Relaxed structures: AgHgAsS3

In AgHgAsS3, every Ag atom was replaced by Na or In. Each began in the structure of AgHgAsS3, and the atoms and the lattice relaxed within its symmetry.

InHgAsS3 (Cc), held on the lattice of AgHgAsS3, relaxed in PBE (Quantum ESPRESSO):
{"group": "Cc", "cell": {"a": 6.795, "b": 11.493, "c": 7.908, "beta": 113.58}, "sites": [["As", "4a", 0.015, 0.3368, 0.8008], ["Hg", "4a", 0.4781, 0.1674, 0.751], ["In", "4a", 0.0237, 0.003, 0.7348], ["S", "4a", 0.3888, 0.3215, 0.9266], ["S", "4a", 0.4381, 0.3214, 0.4395], ["S", "4a", 0.4969, 0.0271, 0.5148]]}
